Crystal record: PbB2SiO6 (R-3)

PbB2SiO6 was modelled from PbB2GeO6 (R-3; itself made from GaBO3 by substitution) by replacing Ge by Si.

Method
Structure relaxed by PBEsol in the program Quantum ESPRESSO. Also run on that structure: the hybrid HSE06@PBE (GPAW) and r2SCAN (VASP). Relaxed separately: the machine-learned potential SevenNet-0.

Computing times, on virtual CPUs of a shared server
Method | k-points | One run
PBEsol (Quantum ESPRESSO) | 6×6×6 | 2.7 min on 2 CPUs
r2SCAN (VASP) | 6×6×6 | not given
HSE06@PBE (GPAW) | 4×4×4 | not given
SevenNet-0 | n/a | under 1 s on 1 CPU
One run is the wall time to compute the 10-atom cell from scratch, at fixed geometry with those k-points, plus any analysis of its bands, orbitals and charges, which differs between methods.

The HSE06@PBE k-mesh misses a band edge, which was reached by a step of 0.12 eV along the PBEsol bands. Spin-orbit coupling is left out of the properties listed below, though the crystal holds Pb. In PBEsol, the conduction edge lies off the points of symmetry and was only roughly located, which at times puts the electron mass 10% or more off. In PBEsol, the valence edge lies off the points of symmetry and was only roughly located, which at times puts the hole mass 10% or more off.

Structure
The crystal is trigonal (R-3). Its primitive cell in extended XYZ format, in Å:
10
Lattice="-2.3532 -4.0758 0 2.3532 -4.0758 0 0 2.7172 5.4047" pbc="T T T"
B 0 -5.434 1.743
B 0 0 3.662
O 1.413 -2.365 1.662
O -0.401 -4.117 1.662
O -1.012 -1.67 1.662
O 0.401 -1.317 3.742
O 1.012 -3.765 3.742
O -1.413 -3.07 3.742
Si 0 -2.717 2.702
Pb 0 0 0

Si has 6 O at 1.79 Å; B has 3 O at 1.38 Å; Pb has 6 O at 2.56 Å.

Properties
Property | Method and value
Band gap (eV) | PBEsol gives 4.46, HSE06@PBE gives 5.90, r2SCAN gives 5.03
Formation energy (eV/atom) | PBEsol gives −2.324, SevenNet-0 gives −2.255
Volume per atom (Å³) | PBEsol gives 10.37, SevenNet-0 gives 10.73
Bulk modulus (GPa) | SevenNet-0 gives 127
Harmonic-mean electron mass (m_e) | PBEsol gives 1.345
Harmonic-mean hole mass (m_e) | PBEsol gives 1.45

In PBEsol the gap is indirect; the valence edge is mainly O p.

Stability
At 0 K, SevenNet-0 finds no imaginary vibration in a supercell of 80 atoms.